Relaxed structures: CdHgSeTe

The amount of Cl in CdHgSeTe was varied, by putting it in place of one Se atom in cells of 36 and 16 atoms. In each cell the atoms and the lattice relaxed.

Cl substituting for Se in CdHgSeTe (P3m1), 11.1% Cl, relaxed in PBEsol (VASP):
{"group": "R3m", "cell": {"a": 13.51, "c": 21.806}, "sites": [["Cd", "9b", 0.1022, 0.5511, 0.9403], ["Cd", "9b", 0.1103, 0.5551, 0.6064], ["Cd", "9b", 0.1109, 0.5555, 0.2711], ["Cl", "3a", 0, 0, 0.2441], ["Hg", "3a", 0, 0, 0.0854], ["Hg", "3a", 0, 0, 0.4511], ["Hg", "3a", 0, 0, 0.7852], ["Hg", "18c", 0.0054, 0.3378, 0.4492], ["Se", "3a", 0, 0, 0.5729], ["Se", "3a", 0, 0, 0.9075], ["Se", "18c", 0.0004, 0.3327, 0.9052], ["Te", "9b", 0.102, 0.551, 0.7368], ["Te", "9b", 0.1097, 0.2195, 0.7351], ["Te", "9b", 0.1102, 0.2204, 0.4028]]}

Cl substituting for Se in CdHgSeTe (P3m1), 25% Cl, relaxed in PBEsol (VASP):
16
Lattice="-7.3082 -2.2645 -3.9086 -7.3082 2.2527 3.9154 0.0071 4.5204 -7.8259" pbc="T T T"
Te -8.19 2.33 -9.035
Hg -7.014 2.167 -6.467
Se -4.378 2.244 -6.512
Cl -11.774 2.273 -6.528
Te -8.19 4.472 -5.324
Cd -3.733 4.56 -5.28
Te -8.321 0.043 -5.241
Cd -11.041 4.588 -5.218
Hg -7.185 -0.061 -2.721
Se -4.515 -0.002 -2.65
Se -11.823 0.03 -2.582
Hg -7.851 4.507 -2.602
Cd -10.972 2.231 -1.288
Cd -3.88 2.209 -1.275
Te -8.13 2.147 -1.24
Hg -7.185 2.326 1.414
